Relaxed structures: Pb2SnSSe2

Films of Pb2SnSSe2 with (100) faces were cut to different thicknesses. Each has the bulk's composition, and bare surfaces. Indices refer to the conventional cell of the ordered crystal (Imm2). The in-plane lattice was held at the bulk's, and all atoms relaxed.

Pb2SnSSe2 (Imm2), relaxed in r2SCAN (VASP):
{"group": "Imm2", "cell": {"a": 4.281, "b": 6.064, "c": 12.86}, "sites": [["Pb", "2a", 0, 0, 0.333], ["Pb", "2a", 0, 0, 0.9919], ["S", "2b", 0, 0.5, 0.3297], ["Se", "2b", 0, 0.5, 0.0079], ["Se", "2b", 0, 0.5, 0.666], ["Sn", "2a", 0, 0, 0.6716]]}

The (100) surface of Pb2SnSSe2 (Imm2), 4.2 Å film, relaxed in HSE06 (VASP):
12
Lattice="6.0475 0 0 0 12.8823 0 0 0 15.1092" pbc="T T F"
Pb 3.024 2.132 6.522
Pb 3.024 6.52 6.512
Sn 3.024 10.667 6.557
Se 0 6.349 6.81
Se 0 10.753 6.821
S 0 2.226 6.898
S 3.024 8.667 8.211
Se 3.024 4.311 8.288
Se 3.024 12.79 8.299
Pb 0 0.079 8.597
Sn 0 4.226 8.552
Pb 0 8.573 8.587

The (100) surface of Pb2SnSSe2 (Imm2), 4.2 Å film, relaxed in PBEsol (VASP):
12
Lattice="5.9849 0 0 0 12.6963 0 0 0 15.1092" pbc="T T F"
Pb 2.992 2.098 6.531
Pb 2.992 6.436 6.529
Sn 2.992 10.509 6.579
S 0 2.187 6.845
Se 0 6.26 6.774
Se 0 10.6 6.79
Se 2.992 4.251 8.319
S 2.992 8.535 8.264
Se 2.992 12.608 8.336
Sn 0 4.16 8.53
Pb 0 0.087 8.58
Pb 0 8.446 8.579

The (100) surface of Pb2SnSSe2 (Imm2), 4.2 Å film, relaxed in r2SCAN (VASP):
12
Lattice="6.0637 0 0 0 12.8617 0 0 0 15.1092" pbc="T T F"
Pb 3.032 2.126 6.506
Pb 3.032 6.514 6.498
Sn 3.032 10.649 6.551
Se 0 6.341 6.808
Se 0 10.734 6.826
S 0 2.221 6.892
S 3.032 8.652 8.217
Se 3.032 4.303 8.283
Se 3.032 12.772 8.301
Pb 0 0.083 8.611
Sn 0 4.218 8.558
Pb 0 8.556 8.603

The (100) surface of Pb2SnSSe2 (Imm2), 6.3 Å film, relaxed in HSE06 (VASP):
18
Lattice="6.0475 0 0 0 12.8823 0 0 0 17.2184" pbc="T T F"
Se 0 10.748 6.462
Sn 3.024 10.692 6.486
Pb 3.024 2.005 6.611
Se 0 6.058 6.719
S 0 2.353 6.808
Pb 3.024 6.738 6.97
Se 3.024 3.96 8.609
Sn 0 4.16 8.609
Pb 0 8.812 8.609
S 3.024 9.121 8.609
Se 3.024 12.704 8.609
Pb 0 12.877 8.609
Pb 3.024 6.738 10.249
S 0 2.353 10.41
Se 0 6.058 10.499
Pb 3.024 2.005 10.607
Sn 3.024 10.692 10.732
Se 0 10.748 10.756

The (100) surface of Pb2SnSSe2 (Imm2), 6.3 Å film, relaxed in PBEsol (VASP):
18
Lattice="5.9849 0 0 0 12.6963 0 0 0 17.2184" pbc="T T F"
Sn 2.992 10.491 6.51
Se 0 10.589 6.477
Pb 2.992 2 6.65
Se 0 6.091 6.681
S 0 2.318 6.779
Pb 2.992 6.599 6.777
Sn 0 4.133 8.609
Se 2.992 4.124 8.609
Pb 0 8.59 8.609
S 2.992 8.772 8.609
Se 2.992 12.488 8.609
Pb 0 12.681 8.609
S 0 2.318 10.44
Pb 2.992 6.599 10.442
Se 0 6.091 10.538
Pb 2.992 2 10.568
Sn 2.992 10.491 10.708
Se 0 10.589 10.742

The (100) surface of Pb2SnSSe2 (Imm2), 6.3 Å film, relaxed in r2SCAN (VASP):
18
Lattice="6.0637 0 0 0 12.8617 0 0 0 17.2184" pbc="T T F"
Se 0 10.729 6.452
Sn 3.032 10.688 6.471
Pb 3.032 1.996 6.581
Se 0 6.061 6.703
S 0 2.327 6.788
Pb 3.032 6.732 6.965
Se 3.032 3.943 8.609
Sn 0 4.144 8.609
Pb 0 8.789 8.609
S 3.032 9.119 8.609
Se 3.032 12.699 8.609
Pb 0 12.859 8.609
Pb 3.032 6.732 10.254
S 0 2.327 10.43
Se 0 6.061 10.515
Pb 3.032 1.996 10.637
Sn 3.032 10.688 10.747
Se 0 10.729 10.767

The (100) surface of Pb2SnSSe2 (Imm2), 8.4 Å film, relaxed in HSE06 (VASP):
24
Lattice="6.0475 0 0 0 12.8823 0 0 0 19.3275" pbc="T T F"
Pb 3.024 2.143 6.344
Pb 3.024 6.517 6.361
Sn 3.024 10.657 6.455
Se 0 6.352 6.558
Se 0 10.758 6.588
S 0 2.22 6.668
S 3.024 8.626 8.107
Se 3.024 4.305 8.172
Se 3.024 12.841 8.154
Sn 0 4.232 8.31
Pb 0 0.058 8.419
Pb 0 8.586 8.399
Pb 3.024 2.144 10.929
Pb 3.024 6.499 10.909
Sn 3.024 10.673 11.018
S 0 2.184 11.22
Se 0 6.4 11.173
Se 0 10.746 11.155
Se 3.024 4.317 12.739
S 3.024 8.661 12.659
Se 3.024 12.793 12.77
Sn 0 4.216 12.873
Pb 0 0.075 12.966
Pb 0 8.584 12.983

The (100) surface of Pb2SnSSe2 (Imm2), 8.4 Å film, relaxed in PBEsol (VASP):
24
Lattice="5.9849 0 0 0 12.6963 0 0 0 19.3275" pbc="T T F"
Pb 2.992 2.105 6.443
Pb 2.992 6.448 6.486
Se 0 6.257 6.611
Sn 2.992 10.489 6.57
Se 0 10.602 6.614
S 0 2.187 6.716
Se 2.992 4.243 8.291
S 2.992 8.509 8.291
Se 2.992 12.644 8.29
Sn 0 4.17 8.403
Pb 0 0.059 8.482
Pb 0 8.464 8.47
Pb 2.992 6.407 10.845
Pb 2.992 2.116 10.857
Sn 2.992 10.518 10.925
S 0 2.161 11.036
Se 0 6.296 11.038
Se 0 10.591 11.036
S 2.992 8.535 12.612
Se 2.992 4.254 12.713
Se 2.992 12.605 12.717
Pb 0 0.099 12.842
Sn 0 4.141 12.758
Pb 0 8.454 12.884

The (100) surface of Pb2SnSSe2 (Imm2), 8.4 Å film, relaxed in r2SCAN (VASP):
24
Lattice="6.0637 0 0 0 12.8617 0 0 0 19.3275" pbc="T T F"
Pb 3.032 2.14 6.328
Pb 3.032 6.508 6.351
Sn 3.032 10.636 6.445
Se 0 6.343 6.561
Se 0 10.742 6.604
S 0 2.216 6.666
S 3.032 8.61 8.115
Se 3.032 12.82 8.15
Se 3.032 4.297 8.174
Sn 0 4.224 8.317
Pb 0 0.066 8.445
Pb 0 8.569 8.424
Pb 3.032 2.138 10.904
Pb 3.032 6.497 10.883
Sn 3.032 10.655 11.01
S 0 2.179 11.212
Se 0 6.389 11.178
Se 0 10.727 11.154
Se 3.032 4.311 12.723
S 3.032 8.647 12.662
Se 3.032 12.774 12.767
Sn 0 4.205 12.882
Pb 0 0.077 12.977
Pb 0 8.571 12.999
